Relaxed structures: CaF2

In CaF2, one Ca atom in 8 was replaced by Si, In or La. All runs used one cell of 24 atoms, in which the atoms and the lattice relaxed.

CaF2 (Fm-3m), relaxed in LDA (GPAW):
{"group": "Fm-3m", "cell": {"a": 5.332}, "sites": [["Ca", "4a", 0, 0, 0], ["F", "8c", 0.25, 0.25, 0.25]]}

Si substituting for Ca in CaF2 (Fm-3m), 1 in 8, relaxed in LDA (GPAW):
24
Lattice="-0.0254 -4.3749 6.1882 3.777 2.1806 6.1678 -3.805 2.1675 6.1896" pbc="T T T"
F 0.004 0.004 2.474
Ca 1.849 1.067 3.111
F 1.753 1.014 5.33
F 0.042 -2.318 5.414
F -1.982 1.193 5.413
F -0.06 -0.035 6.932
F -1.915 -1.102 8.543
F 1.871 -1.145 8.505
F -0.058 2.193 8.507
Ca -1.892 -3.305 9.224
Ca -3.813 0.019 9.223
Ca -0.035 -0.017 9.274
F -0.061 -2.17 10.051
F -1.915 1.035 10.053
F 1.87 1.079 10.083
F -0.065 -0.034 11.564
Si -3.571 -2.052 12.159
Ca 0.027 -2.197 12.357
Ca -1.892 1.128 12.359
Ca 1.82 1.056 12.384
F -2.011 -1.157 13.039
F 1.73 -1.018 13.173
F -0.021 2.01 13.175
F 0.009 0.009 16.338

In substituting for Ca in CaF2 (Fm-3m), 1 in 8, spin-polarized, relaxed in LDA (GPAW):
{"group": "Fm-3m", "cell": {"a": 10.717}, "sites": [["Ca", "4b", 0, 0, 0.5], ["Ca", "24d", 0, 0.25, 0.25], ["F", "32f", 0.1247, 0.1247, 0.3753], ["F", "32f", 0.1272, 0.1272, 0.1272], ["In", "4a", 0, 0, 0]]}

La substituting for Ca in CaF2 (Fm-3m), 1 in 8, spin-polarized, relaxed in LDA (GPAW):
{"group": "Fm-3m", "cell": {"a": 10.801}, "sites": [["Ca", "4b", 0, 0, 0.5], ["Ca", "24d", 0, 0.25, 0.25], ["F", "32f", 0.1252, 0.1252, 0.3748], ["F", "32f", 0.1296, 0.1296, 0.1296], ["La", "4a", 0, 0, 0]]}
